Relaxed structures: Mg2AgInSe4

In Mg2AgInSe4, every Mg atom was replaced by Ca or Hg. Each began in the structure of Mg2AgInSe4, and the atoms and the lattice relaxed within its symmetry.

Mg2AgInSe4 (I-42m), relaxed in r2SCAN (our DFT code):
{"group": "I-42m", "cell": {"a": 6.076, "c": 11.77}, "sites": [["Ag", "2a", 0, 0, 0], ["In", "2b", 0, 0, 0.5], ["Mg", "4d", 0, 0.5, 0.25], ["Se", "8i", 0.2451, 0.2451, 0.6291]]}

Mg2AgInSe4 (I-42m), relaxed in LDA (VASP):
{"group": "I-42m", "cell": {"a": 5.974, "c": 11.613}, "sites": [["Ag", "2a", 0, 0, 0], ["In", "2b", 0, 0, 0.5], ["Mg", "4d", 0, 0.5, 0.25], ["Se", "8i", 0.2492, 0.2492, 0.6276]]}

Mg2AgInSe4 (I-42m), relaxed in MS-B86bl (VASP):
{"group": "I-42m", "cell": {"a": 6.119, "c": 11.873}, "sites": [["Ag", "2a", 0, 0, 0], ["In", "2b", 0, 0, 0.5], ["Mg", "4d", 0, 0.5, 0.25], ["Se", "8i", 0.246, 0.246, 0.6281]]}

Mg2AgInSe4 (I-42m), relaxed in LAK (VASP):
{"group": "I-42m", "cell": {"a": 6.14, "c": 11.926}, "sites": [["Ag", "2a", 0, 0, 0], ["In", "2b", 0, 0, 0.5], ["Mg", "4d", 0, 0.5, 0.25], ["Se", "8i", 0.2427, 0.2427, 0.6314]]}

Ca2AgInSe4 (I-42m), relaxed in r2SCAN (our DFT code):
{"group": "I-42m", "cell": {"a": 6.405, "c": 12.354}, "sites": [["Ag", "2a", 0, 0, 0], ["Ca", "4d", 0, 0.5, 0.25], ["In", "2b", 0, 0, 0.5], ["Se", "8i", 0.2419, 0.2419, 0.614]]}

Ca2AgInSe4 (I-42m), relaxed in LDA (VASP):
{"group": "I-42m", "cell": {"a": 6.216, "c": 12.308}, "sites": [["Ag", "2a", 0, 0, 0], ["Ca", "4d", 0, 0.5, 0.25], ["In", "2b", 0, 0, 0.5], ["Se", "8i", 0.2471, 0.2471, 0.6131]]}

Hg2AgInSe4 (I-42m), relaxed in LDA (VASP):
{"group": "I-42m", "cell": {"a": 6.037, "c": 11.982}, "sites": [["Ag", "2a", 0, 0, 0], ["Hg", "4d", 0, 0.5, 0.25], ["In", "2b", 0, 0, 0.5], ["Se", "8i", 0.2483, 0.2483, 0.1207]]}

Hg2AgInSe4 (I-42m), relaxed in MS-B86bl (VASP):
{"group": "I-42m", "cell": {"a": 6.191, "c": 12.208}, "sites": [["Ag", "2a", 0, 0, 0], ["Hg", "4d", 0, 0.5, 0.25], ["In", "2b", 0, 0, 0.5], ["Se", "8i", 0.2487, 0.2487, 0.6216]]}

Hg2AgInSe4 (I-42m), relaxed in LAK (VASP):
{"group": "I-42m", "cell": {"a": 6.302, "c": 12.329}, "sites": [["Ag", "2a", 0, 0, 0], ["Hg", "4d", 0, 0.5, 0.25], ["In", "2b", 0, 0, 0.5], ["Se", "8i", 0.2445, 0.2445, 0.621]]}
